Relaxed structures: Pb3O4

In Pb3O4, every O atom was replaced by S or Se. Each began in the structure of Pb3O4, and the atoms and the lattice relaxed within its symmetry.

Pb3O4 (Pbam), relaxed in r2SCAN-L (VASP):
{"group": "Pbam", "cell": {"a": 6.881, "b": 10.0, "c": 3.471}, "sites": [["O", "4g", 0.1485, 0.1925, 0], ["O", "4h", 0.1611, 0.9094, 0.5], ["Pb", "2a", 0, 0, 0], ["Pb", "4h", 0.0053, 0.69, 0.5]]}

Pb3S4 (Pbam), relaxed in r2SCAN-L (VASP):
{"group": "Pbam", "cell": {"a": 7.913, "b": 11.668, "c": 4.094}, "sites": [["Pb", "2a", 0, 0, 0], ["Pb", "4h", 0.1011, 0.7, 0.5], ["S", "4g", 0.1338, 0.2059, 0], ["S", "4h", 0.2083, 0.9299, 0.5]]}

Pb3Se4 (Pbam), relaxed in r2SCAN-L (VASP):
{"group": "Pbam", "cell": {"a": 8.221, "b": 12.074, "c": 4.305}, "sites": [["Pb", "2a", 0, 0, 0], ["Pb", "4h", 0.109, 0.7024, 0.5], ["Se", "4g", 0.1301, 0.2138, 0], ["Se", "4h", 0.2177, 0.9331, 0.5]]}

Pb3Se4 (Pbam), relaxed in LDA (CP2K):
{"group": "Pbam", "cell": {"a": 7.783, "b": 11.57, "c": 4.221}, "sites": [["Pb", "2a", 0, 0, 0], ["Pb", "4h", 0.1108, 0.6942, 0.5], ["Se", "4g", 0.1266, 0.2209, 0], ["Se", "4h", 0.2297, 0.9366, 0.5]]}
